Relaxed structures: CrO2

Superlattices of CrO2 and MoO2 were built with (0001) interfaces. Each has n planes of Cr and then n of Mo, and n was varied. Each stands free: its atoms and lattice relaxed, so the two kinds of layer share one in-plane lattice. The two pure crystals are given unstrained, in the same structure.

CrMoO4 (R3m), 1 + 1 superlattice, relaxed in rev-vdW-DF2 (VASP):
{"group": "R3m", "cell": {"a": 2.734, "c": 29.39}, "sites": [["Cr", "3a", 0, 0, 0.5001], ["Mo", "3a", 0, 0, 0], ["O", "3a", 0, 0, 0.2909], ["O", "3a", 0, 0, 0.3757], ["O", "3a", 0, 0, 0.7949], ["O", "3a", 0, 0, 0.8719]]}

MoO2 (R3m), relaxed in r2SCAN+rVV10 (VASP):
{"group": "R3m", "cell": {"a": 2.81, "c": 14.714}, "sites": [["Mo", "3a", 0, 0, 0], ["O", "3a", 0, 0, 0.5839], ["O", "3a", 0, 0, 0.7495]]}
